Relaxed structures: NiCuO4

In NiCuO4, one Ni atom in 4 was replaced by Ga or Sn. All runs used one cell of 24 atoms, in which the atoms and the lattice relaxed.

Ga substituting for Ni in NiCuO4 (Imma), 1 in 4, spin-polarized, relaxed in PBEsol:
{"group": "P2/m", "cell": {"a": 5.612, "b": 5.746, "c": 8.004, "beta": 91.03}, "sites": [["Cu", "4o", 0.2424, 0.249, 0.2526], ["Ga", "1d", 0.5, 0, 0], ["Ni", "1a", 0, 0, 0], ["Ni", "1f", 0, 0.5, 0.5], ["Ni", "1h", 0.5, 0.5, 0.5], ["O", "2m", 0.0083, 0, 0.2294], ["O", "2m", 0.458, 0, 0.2493], ["O", "2n", 0.023, 0.5, 0.269], ["O", "2n", 0.4747, 0.5, 0.2722], ["O", "4o", 0.2353, 0.2233, 0.017], ["O", "4o", 0.2493, 0.2877, 0.4917]]}

Sn substituting for Ni in NiCuO4 (Imma), 1 in 4, relaxed in PBEsol:
{"group": "P2/m", "cell": {"a": 5.73, "b": 5.736, "c": 8.146, "beta": 92.79}, "sites": [["Cu", "4o", 0.2343, 0.2503, 0.257], ["Ni", "1a", 0, 0, 0], ["Ni", "1f", 0, 0.5, 0.5], ["Ni", "1h", 0.5, 0.5, 0.5], ["O", "2m", 0.0087, 0, 0.2259], ["O", "2m", 0.4509, 0, 0.2564], ["O", "2n", 0.0185, 0.5, 0.2737], ["O", "2n", 0.4611, 0.5, 0.277], ["O", "4o", 0.225, 0.23, 0.0169], ["O", "4o", 0.2489, 0.2902, 0.4962], ["Sn", "1d", 0.5, 0, 0]]}
